Computed properties of NbCo8 (I4/mmm)

This crystal was modelled from NbNi8 (I4/mmm) by replacing Ni by Co.

Method
Structure relaxed by PBEsol in the program VASP. Also run on that structure: MGGAC (VASP). Relaxed separately: the machine-learned potential PET-OMat-S.

Computing times, on virtual CPUs of a shared AMD EPYC server
Method | k-points | One run
PBEsol (VASP) | 10×10×10 | 2.8 min on 12 CPUs
MGGAC (VASP) | 10×10×10 | 11 min on 16 CPUs
PET-OMat-S | n/a | under 1 s on 1 CPU
One run is the wall time to compute the 9-atom cell from scratch, at fixed geometry with those k-points, plus any analysis of its bands, orbitals and charges, which differs between methods.

Optical values are for the mean permittivity over polarisations, from direct transitions, broadened by 0.1 eV or more, and lack excitons, local fields and phonons. They have a k-mesh of their own (14×14×14), which can leave them a few per cent off. Free electrons have Gaussian fillings of 0.2 eV here, and an assumed damping of 0.1 eV. In tests on known metals, the reflectance of orange or red light was typically 5 points off, but up to 30 in coloured ones such as copper and gold. In tests on known crystals, the index and extinction at 193 nm were typically 0.1 off, and at times 0.6. MGGAC is a meta-GGA whose exchange comes from a model hole and depends on the kinetic energy density alone. The density of states is a broadened average over interpolated bands, and can be 20% or more from the value at the Fermi level itself. Bulk NbCo8 was computed with parallel spins. At its relaxed geometry under PBEsol, one antiparallel start ends about 95 meV per magnetic atom higher, and no other order was tried.

Structure
The crystal is tetragonal, I4/mmm (No. 139), with a = 7.493 Å, c = 3.517 Å. Its sites are Co 8h (0.325, 0.325, 0), 8i (0, 0.341, 0); Nb 2a (0, 0, 0).

Stability
At 0 K, PET-OMat-S finds no imaginary vibration in a supercell of 72 atoms.

Properties
Property | Method and value
Formation energy (eV/atom) | PBEsol gives −0.020, PET-OMat-S gives 0.011
Spin moment per atom (μB) | PBEsol gives 1.08, MGGAC gives 1.31
Volume per atom (Å³) | PBEsol gives 10.97, PET-OMat-S gives 11.54
Reflectance at 589 nm (%) | PBEsol gives 65.4
Refractive index at 589 nm | PBEsol gives 3.93
Extinction coefficient at 193 nm | PBEsol gives 2.26
Bulk modulus (GPa) | PET-OMat-S gives 185
Density of states at E_F (states/eV per atom) | PBEsol gives 1.17, MGGAC gives 0.62

It has no band gap in PBEsol, and the states at the Fermi level are mainly Co d.